Relaxed structures from a DFT study of In on Hf's site in HfZrO4 (Cmmm)

They can include metastable forms and reference structures, such as a clean host or a free molecule. Learned potentials proposed many of the starting structures, and made any amorphous part.

A periodic cell (Hf11InO48Zr12, charge -3), relaxed in HSE06 with forces of up to 0.15 eV/Å left:
72
Lattice="6.855 -6.8707 0 -6.855 -6.8707 0 0 0 -9.7154" pbc="T T T"
O -2.055 -6.868 -9.71
O 4.696 -6.873 -9.708
O -1.35 -3.398 -9.714
Zr -0.001 -10.329 -8.093
O -3.415 -8.976 -8.094
O 3.412 -8.979 -8.092
O 0.006 -8.195 -8.094
Zr -3.442 -6.872 -8.12
Zr 3.422 -6.873 -8.117
O 0.007 -5.548 -8.094
O -3.417 -4.768 -8.094
O 3.412 -4.766 -8.091
Zr 0.001 -3.414 -8.094
O 0.022 -12.347 -7.971
O 0.023 -1.396 -7.971
Hf -3.43 -10.3 -6.478
O -1.356 -10.25 -6.467
O 1.354 -10.243 -6.459
Hf -6.852 -6.872 -6.486
O -4.749 -6.872 -6.469
Hf -0.004 -6.872 -6.48
O 4.759 -6.873 -6.493
O -1.356 -3.494 -6.469
O 1.355 -3.501 -6.459
Hf -3.43 -3.445 -6.477
O -2.087 -6.873 -6.446
O 2.08 -6.874 -6.449
O 0.001 -12.4 -4.858
Zr 0.001 -10.315 -4.858
O -3.47 -8.976 -4.853
O 3.471 -8.976 -4.863
O 0.001 -8.197 -4.858
Zr -3.438 -6.873 -4.851
Zr 3.44 -6.873 -4.865
O 0.001 -5.547 -4.858
O -3.47 -4.769 -4.853
O 3.472 -4.769 -4.863
Zr 0.001 -3.427 -4.858
O 0.001 -1.344 -4.858
O -1.353 -10.243 -3.257
O -2.078 -6.874 -3.267
O 2.089 -6.873 -3.271
O -1.353 -3.501 -3.257
Hf 3.431 -10.3 -3.238
O 1.358 -10.25 -3.249
O -4.757 -6.873 -3.223
Hf 0.005 -6.872 -3.236
O 4.751 -6.872 -3.247
O 1.357 -3.494 -3.247
Hf 3.432 -3.445 -3.239
Hf -0.001 -0.001 -3.23
O -0.02 -12.347 -1.745
O -0.021 -1.396 -1.745
Zr 0.003 -10.329 -1.623
O -3.41 -8.979 -1.625
O 3.417 -8.976 -1.622
O -0.004 -8.196 -1.622
Zr -3.42 -6.873 -1.599
Zr 3.444 -6.872 -1.597
O -0.005 -5.548 -1.623
O -3.411 -4.766 -1.625
O 3.418 -4.768 -1.622
Zr 0.001 -3.414 -1.622
O -1.35 -10.347 -0.001
O 1.351 -10.347 0
O -4.695 -6.873 -0.008
Hf 0.001 -6.872 0
O 2.056 -6.869 -0.006
Hf -3.427 -3.437 -0.001
O 1.352 -3.397 -0.002
Hf 3.428 -3.437 0
In 0.001 -0.001 0

A periodic cell (Hf11InO48Zr12, charge +1), relaxed in DD-RSH-CAM:
72
Lattice="6.855 -6.8707 0 -6.855 -6.8707 0 0 0 -9.7154" pbc="T T T"
O -1.312 -10.347 -9.686
O -2.229 -6.865 -9.71
O 4.626 -6.844 -9.711
O -5.325 -6.255 -8.943
O 0.481 -12.492 -8.151
Zr 0.07 -10.197 -8.119
O 3.404 -8.958 -8.101
O -3.465 -8.931 -8.126
O -0.009 -8.191 -8.105
Zr 3.349 -6.854 -8.107
O -0.039 -5.574 -8.108
O -3.34 -4.722 -8.071
O 3.395 -4.744 -8.104
Zr 0.002 -3.461 -8.103
O -0.087 -1.401 -8.05
Zr -3.4 -6.814 -8.007
O -1.304 -10.377 -6.551
Hf -3.426 -10.289 -6.495
O 1.345 -10.274 -6.476
Hf 3.452 -10.273 -6.47
Hf 0.017 -6.856 -6.462
O 2.088 -6.865 -6.453
O -2.116 -6.847 -6.474
O 4.773 -6.826 -6.532
O -1.318 -3.453 -6.462
O 1.338 -3.456 -6.481
O -4.758 -6.927 -6.419
Hf -0.001 -0.143 -6.444
O 0.007 -12.451 -4.894
Zr -0.006 -10.353 -4.879
O -3.403 -8.969 -4.868
O -0.018 -8.226 -4.89
Zr -3.477 -6.857 -4.879
Zr 3.492 -6.847 -4.874
O 0.006 -5.579 -4.855
O -3.442 -4.756 -4.863
O 3.447 -4.748 -4.873
Zr 0 -3.49 -4.856
O 0.009 -1.364 -4.856
O 3.463 -8.955 -4.848
Hf -3.424 -10.297 -3.254
O -1.33 -10.317 -3.252
O 1.324 -10.311 -3.256
O -2.051 -6.874 -3.293
Hf 0.078 -6.948 -3.258
O 2.114 -6.878 -3.276
O -1.334 -3.484 -3.251
O 1.345 -3.489 -3.261
Hf 0.013 -13.723 -3.233
Hf 3.427 -10.29 -3.245
O -4.717 -6.859 -3.218
O 4.764 -6.859 -3.232
Zr -3.233 -6.852 -1.785
O -0.015 -12.429 -1.663
O 0.047 -1.42 -1.747
Zr -0.004 -10.385 -1.627
O 3.437 -8.972 -1.628
O -3.453 -8.93 -1.606
O -0.057 -8.214 -1.621
Zr 3.397 -6.855 -1.634
O -0.042 -5.593 -1.647
O -3.445 -4.785 -1.61
O 3.424 -4.744 -1.631
Zr 0.017 -3.477 -1.643
In -0.215 -0.221 -0.093
Hf -3.42 -10.3 -0.004
O 1.347 -10.264 -0.024
Hf -0.028 -6.866 -0.031
O 2.029 -6.863 -0.024
O 1.331 -3.453 -0.009
Hf -3.407 -3.422 -0.001
O -1.319 -3.433 -0.028

A periodic cell (Hf11InO48Zr12, charge -1), relaxed in DD-RSH-CAM:
72
Lattice="6.855 -6.8707 0 -6.855 -6.8707 0 0 0 -9.7154" pbc="T T T"
Zr -0.003 -10.327 -8.097
O -3.429 -8.984 -8.096
O 3.424 -8.984 -8.097
O -0.004 -8.196 -8.097
Zr -3.446 -6.872 -8.106
Zr 3.436 -6.872 -8.104
O -0.001 -5.547 -8.097
O -3.433 -4.76 -8.096
O 3.421 -4.76 -8.096
Zr -0.003 -3.413 -8.098
O 0.001 -12.37 -8.028
O -0.005 -1.372 -8.028
O -1.338 -10.287 -6.471
O 1.332 -10.284 -6.471
Hf 3.424 -10.307 -6.478
O -4.752 -6.874 -6.474
O -2.1 -6.871 -6.474
Hf -0.005 -6.872 -6.484
O 2.092 -6.873 -6.474
O 4.745 -6.871 -6.475
Hf 6.851 -6.871 -6.493
O -1.338 -3.459 -6.472
O 1.331 -3.456 -6.471
Hf 3.425 -3.437 -6.478
O -0.003 -12.407 -4.86
Zr -0.004 -10.309 -4.859
O -3.443 -8.981 -4.859
O 3.438 -8.981 -4.859
O -0.005 -8.197 -4.859
Zr -3.425 -6.872 -4.858
Zr 3.418 -6.872 -4.859
O -0.003 -5.547 -4.859
O -3.444 -4.763 -4.859
O 3.435 -4.763 -4.859
Zr -0.004 -3.436 -4.859
O -0.005 -1.336 -4.859
O -1.339 -10.287 -3.248
O 1.331 -10.285 -3.248
Hf 3.423 -10.309 -3.239
O -4.753 -6.874 -3.243
O -2.098 -6.871 -3.244
Hf -0.002 -6.872 -3.234
O 2.092 -6.873 -3.245
O 4.745 -6.87 -3.244
Hf 6.852 -6.87 -3.227
O -1.338 -3.459 -3.247
O 1.331 -3.456 -3.247
Hf 3.424 -3.437 -3.24
O -0.002 -12.371 -1.69
O -0.007 -1.372 -1.691
Zr -0.003 -10.329 -1.622
O -3.428 -8.984 -1.623
O 3.426 -8.983 -1.623
O -0.005 -8.197 -1.621
Zr -3.443 -6.872 -1.615
Zr 3.437 -6.872 -1.614
O -0.002 -5.547 -1.621
O -3.432 -4.761 -1.622
O 3.422 -4.76 -1.622
Zr -0.004 -3.414 -1.62
O -1.335 -10.306 -0.001
O 1.328 -10.302 -0.002
Hf 3.424 -10.308 -0.003
O -4.714 -6.876 -0.002
O -2.097 -6.87 -0.001
Hf -0.004 -6.871 -0.002
O 2.089 -6.873 -0.002
O 4.707 -6.87 -0.001
In 6.851 -6.87 -0.001
O -1.337 -3.441 -0.001
O 1.33 -3.437 -0.002
Hf 3.425 -3.436 -0.002

A periodic cell (Hf11InO48Zr12, charge -2, net moment 1 μB), relaxed in DD-RSH-CAM:
72
Lattice="6.855 -6.8707 0 -6.855 -6.8707 0 0 0 -9.7154" pbc="T T T"
Zr 0.002 -10.332 -8.102
O -3.427 -8.991 -8.097
O 3.429 -8.993 -8.097
O 0.003 -8.201 -8.1
Zr -3.443 -6.875 -8.112
Zr 3.441 -6.875 -8.113
O 0.003 -5.548 -8.1
O -3.427 -4.758 -8.098
O 3.429 -4.756 -8.097
Zr 0.002 -3.416 -8.101
O 0.003 -12.375 -8.03
O 0.003 -1.374 -8.03
O -1.325 -10.289 -6.474
O 1.33 -10.288 -6.473
O -4.753 -6.874 -6.481
O -2.088 -6.874 -6.479
Hf 0.002 -6.874 -6.489
O 2.094 -6.874 -6.475
O 4.757 -6.874 -6.478
O -1.324 -3.461 -6.474
O 1.329 -3.462 -6.473
Hf -3.426 -3.439 -6.48
Hf 3.429 -3.44 -6.479
Hf 0 -0.003 -6.492
O 0.002 -12.408 -4.862
Zr 0.002 -10.312 -4.863
O -3.434 -8.988 -4.862
O 3.44 -8.988 -4.861
O 0.002 -8.199 -4.862
Zr -3.423 -6.875 -4.863
Zr 3.428 -6.875 -4.861
O 0.003 -5.55 -4.862
O -3.434 -4.761 -4.862
O 3.439 -4.762 -4.861
Zr 0.003 -3.436 -4.862
O 0.002 -1.341 -4.862
O -1.324 -10.288 -3.25
O -1.324 -3.462 -3.25
O 1.329 -10.288 -3.25
O -4.752 -6.874 -3.246
O -2.088 -6.874 -3.249
Hf 0.003 -6.874 -3.235
O 2.095 -6.874 -3.245
O 4.757 -6.874 -3.242
O 1.329 -3.461 -3.249
Hf -3.424 -3.44 -3.243
Hf 3.431 -3.438 -3.244
Hf 0.005 -0.004 -3.231
O 0.003 -12.375 -1.694
O 0.003 -1.374 -1.694
Zr 0.003 -10.332 -1.621
O -3.423 -8.993 -1.626
O 3.432 -8.991 -1.626
O 0.002 -8.201 -1.623
Zr -3.437 -6.875 -1.611
Zr 3.447 -6.875 -1.609
O 0.002 -5.548 -1.623
O -3.424 -4.756 -1.626
O 3.432 -4.758 -1.626
Zr 0.004 -3.417 -1.621
O -1.322 -10.304 -0.003
O 1.327 -10.303 -0.004
O -4.719 -6.875 -0.007
O -2.083 -6.874 -0.003
Hf 0.003 -6.875 -0.003
O 2.088 -6.874 -0.005
O 4.726 -6.874 -0.001
Hf -3.425 -3.439 -0.004
O -1.322 -3.446 -0.004
O 1.327 -3.446 -0.004
Hf 3.43 -3.439 -0.004
In 0.003 -0.004 -0.004

A periodic cell (Hf11InO48Zr12, charge -3), relaxed in DD-RSH-CAM:
72
Lattice="6.855 -6.8707 0 -6.855 -6.8707 0 0 0 -9.7154" pbc="T T T"
O 1.348 -10.344 -9.714
O -2.057 -6.868 -9.71
O 4.687 -6.873 -9.709
O -1.346 -3.4 -9.713
Zr -0.002 -10.332 -8.092
O -3.415 -8.978 -8.093
O 3.411 -8.981 -8.092
O 0.006 -8.193 -8.093
Zr -3.441 -6.872 -8.12
Zr 3.422 -6.873 -8.118
O 0.007 -5.55 -8.093
O -3.416 -4.766 -8.093
O 3.411 -4.764 -8.091
Zr 0.002 -3.411 -8.093
O 0.02 -12.349 -7.972
O 0.022 -1.394 -7.973
Hf -3.43 -10.301 -6.478
O -1.352 -10.252 -6.465
O 1.351 -10.247 -6.459
Hf -6.852 -6.872 -6.491
O -4.742 -6.873 -6.47
Hf -0.003 -6.872 -6.479
O 4.751 -6.873 -6.493
O -1.352 -3.492 -6.469
O 1.351 -3.496 -6.458
Hf -3.43 -3.444 -6.477
O -2.091 -6.872 -6.446
O 2.085 -6.875 -6.449
O 0.001 -12.405 -4.858
Zr 0.001 -10.318 -4.858
O -3.466 -8.977 -4.854
O 3.468 -8.977 -4.862
O 0.001 -8.195 -4.858
Zr -3.436 -6.873 -4.852
Zr 3.438 -6.873 -4.864
O 0.001 -5.548 -4.858
O -3.468 -4.767 -4.853
O 3.469 -4.767 -4.863
Zr 0.001 -3.425 -4.858
O 0.001 -1.339 -4.858
O 1.354 -10.252 -3.251
O -1.349 -10.247 -3.257
O -2.083 -6.875 -3.266
O 2.092 -6.872 -3.27
O -1.349 -3.497 -3.258
O -4.75 -6.873 -3.223
Hf 0.005 -6.872 -3.237
O 4.744 -6.872 -3.247
O 1.353 -3.492 -3.247
Hf -3.424 -3.431 -3.238
Hf 3.432 -3.444 -3.239
Hf -0.001 -0.001 -3.225
O -0.019 -12.349 -1.744
O -0.02 -1.394 -1.744
Zr 0.004 -10.332 -1.624
O -3.41 -8.981 -1.625
O 3.417 -8.977 -1.623
O -0.005 -8.193 -1.623
Zr -3.42 -6.873 -1.599
Zr 3.443 -6.872 -1.596
O -0.005 -5.55 -1.623
O -3.409 -4.765 -1.625
O 3.417 -4.766 -1.623
Zr 0 -3.411 -1.623
O -1.346 -10.344 -0.002
O -4.685 -6.873 -0.007
Hf 0.001 -6.872 0
O 2.058 -6.869 -0.006
Hf -3.427 -3.437 -0.002
O 1.348 -3.399 -0.003
Hf 3.429 -3.437 0.001
In 0.001 -0.001 0

A periodic cell (Hf11InO48Zr12, net moment 1 μB), relaxed in DD-RSH-CAM:
72
Lattice="6.855 -6.8707 0 -6.855 -6.8707 0 0 0 -9.7154" pbc="T T T"
O -1.329 -10.305 -9.692
O 1.322 -10.304 -9.692
O -4.732 -6.861 -9.706
O 4.725 -6.862 -9.706
Zr -0.004 -10.114 -8.101
O -3.423 -8.98 -8.096
O 3.416 -8.98 -8.096
O -0.004 -8.132 -8.1
Zr -3.432 -6.872 -8.109
Zr 3.426 -6.872 -8.109
O -0.004 -5.528 -8.095
O -3.423 -4.762 -8.098
O 3.416 -4.762 -8.098
Zr -0.004 -3.422 -8.098
O -0.004 -12.368 -8.046
O -0.004 -1.364 -8.035
O -1.329 -10.301 -6.503
O 1.322 -10.302 -6.503
O -4.783 -6.853 -6.495
O -2.1 -6.86 -6.471
O 2.093 -6.86 -6.471
O 4.776 -6.853 -6.495
Hf -0.003 -6.822 -6.46
O -1.334 -3.452 -6.467
O 1.327 -3.452 -6.467
Hf -3.427 -3.442 -6.481
Hf 3.42 -3.442 -6.481
Hf -0.003 -0.143 -6.391
O -0.003 -12.437 -4.871
Zr -0.003 -10.339 -4.869
O -3.443 -8.975 -4.869
O 3.435 -8.975 -4.869
O -0.003 -8.212 -4.885
Zr -3.425 -6.865 -4.856
Zr 3.418 -6.866 -4.856
O -3.449 -4.761 -4.86
O 3.441 -4.761 -4.86
O -0.004 -5.561 -4.837
Zr -0.004 -3.485 -4.845
O -0.004 -1.367 -4.819
Hf -0.004 -13.714 -3.205
Hf -3.428 -10.299 -3.242
O -1.328 -10.297 -3.249
O 1.32 -10.297 -3.249
Hf 3.421 -10.299 -3.242
O -4.757 -6.869 -3.241
O -2.103 -6.884 -3.249
Hf -0.004 -6.934 -3.235
O 2.096 -6.884 -3.249
O 4.75 -6.869 -3.241
O -1.342 -3.469 -3.249
O 1.334 -3.469 -3.25
O -0.003 -12.39 -1.66
O -0.003 -5.555 -1.653
O -0.003 -1.396 -1.724
Zr -0.004 -10.345 -1.614
O -3.43 -8.979 -1.618
O 3.423 -8.98 -1.619
O -0.004 -8.204 -1.599
Zr -3.448 -6.867 -1.614
Zr 3.44 -6.866 -1.614
O -3.438 -4.757 -1.625
O 3.431 -4.757 -1.625
Zr -0.003 -3.436 -1.631
O -2.094 -6.859 -0.004
O 2.087 -6.859 -0.004
Hf -0.003 -6.804 -0.032
Hf -3.427 -3.44 -0.002
O -1.332 -3.44 -0.006
O 1.325 -3.44 -0.005
Hf 3.42 -3.44 -0.002
In -0.004 -0.114 -0.048

A periodic cell (Hf11InO48Zr12, charge -3), relaxed in HSE06:
72
Lattice="6.855 -6.8707 0 -6.855 -6.8707 0 0 0 -9.7154" pbc="T T T"
O 1.402 -10.308 -9.706
O 1.4 -3.426 -9.713
Zr -0.004 -10.325 -8.138
O -3.423 -8.967 -8.088
O 3.426 -8.967 -8.088
O -0.001 -8.189 -8.098
Zr -3.439 -6.873 -8.102
Zr 3.441 -6.873 -8.102
O -0.001 -5.556 -8.099
O -3.421 -4.777 -8.089
O 3.425 -4.777 -8.089
Zr -0.004 -3.419 -8.134
O -0.002 -12.384 -8.027
O -0.001 -1.36 -8.025
O -4.753 -6.871 -6.473
O -2.088 -6.873 -6.472
Hf 0.001 -6.872 -6.48
O 2.091 -6.873 -6.472
O 4.754 -6.872 -6.472
Hf -3.429 -3.438 -6.48
Hf 3.428 -3.436 -6.479
Hf 0 -0.001 -6.488
O -1.362 -10.283 -6.436
O 1.362 -10.284 -6.44
O -1.365 -3.464 -6.434
O 1.365 -3.463 -6.437
O 0.001 -12.417 -4.858
Zr 0.001 -10.313 -4.856
O -3.44 -8.965 -4.858
O 3.442 -8.965 -4.859
O 0.001 -8.186 -4.858
Zr -3.417 -6.872 -4.859
Zr 3.419 -6.872 -4.857
O 0.001 -5.559 -4.858
O -3.44 -4.78 -4.858
O 3.441 -4.779 -4.858
Zr 0.001 -3.43 -4.859
O 0.001 -1.328 -4.858
O -1.364 -10.284 -3.28
O 1.367 -10.283 -3.283
O -1.361 -3.462 -3.276
O 1.364 -3.464 -3.279
O -4.753 -6.872 -3.244
O -2.089 -6.872 -3.244
Hf 0.001 -6.872 -3.236
O 2.09 -6.872 -3.244
O 4.755 -6.872 -3.244
Hf -3.426 -3.436 -3.237
Hf 3.43 -3.438 -3.236
Hf 0.001 -0.001 -3.228
O 0.003 -12.385 -1.689
O 0.003 -1.36 -1.691
Zr 0.006 -10.325 -1.58
O -3.424 -8.967 -1.628
O 3.424 -8.967 -1.627
O 0.002 -8.188 -1.618
Zr -3.44 -6.873 -1.614
Zr 3.441 -6.872 -1.614
O 0.002 -5.556 -1.617
O -3.423 -4.777 -1.627
O 3.424 -4.777 -1.627
Zr 0.006 -3.419 -1.58
O -1.4 -10.308 -0.001
O -4.71 -6.872 0.001
O -2.087 -6.872 -0.001
Hf 0.001 -6.873 0
O 2.089 -6.872 0
O 4.712 -6.872 -0.001
Hf -3.426 -3.437 -0.001
O -1.398 -3.426 -0.008
Hf 3.427 -3.437 0
In 0.001 -0.003 0
